Relaxed structures: BP

A uniaxial stress strained BP along [111]. Positive strain is tensile. The atoms and the rest of the lattice relaxed, so that the only stress is the imposed one.

BP (F-43m), -1% uniaxial strain along [111], relaxed in LDA (VASP):
{"group": "R3m", "cell": {"a": 3.184, "c": 7.714}, "sites": [["B", "3a", 0, 0, 0.0004], ["P", "3a", 0, 0, 0.7496]]}

BP (F-43m), +1% uniaxial strain along [111], relaxed in LDA (VASP):
{"group": "R3m", "cell": {"a": 3.178, "c": 7.87}, "sites": [["B", "3a", 0, 0, 0.0003], ["P", "3a", 0, 0, 0.2497]]}

BP (F-43m), +2% uniaxial strain along [111], relaxed in PBEsol (Quantum ESPRESSO):
{"group": "R3m", "cell": {"a": 3.191, "c": 7.986}, "sites": [["B", "3a", 0, 0, 0.0006], ["P", "3a", 0, 0, 0.2494]]}

BP (F-43m), +2% uniaxial strain along [111], relaxed in LDA (VASP):
{"group": "R3m", "cell": {"a": 3.175, "c": 7.948}, "sites": [["B", "3a", 0, 0, 0.0006], ["P", "3a", 0, 0, 0.2494]]}

BP (F-43m), +2% uniaxial strain along [111], other dimensions held, relaxed in PBEsol (Quantum ESPRESSO):
{"group": "R3m", "cell": {"a": 3.196, "c": 7.986}, "sites": [["B", "3a", 0, 0, 0.9995], ["P", "3a", 0, 0, 0.7505]]}

BP (F-43m), +2% uniaxial strain along [111], other dimensions held, relaxed in LDA (VASP):
{"group": "R3m", "cell": {"a": 3.181, "c": 7.948}, "sites": [["B", "3a", 0, 0, 0.9995], ["P", "3a", 0, 0, 0.7505]]}
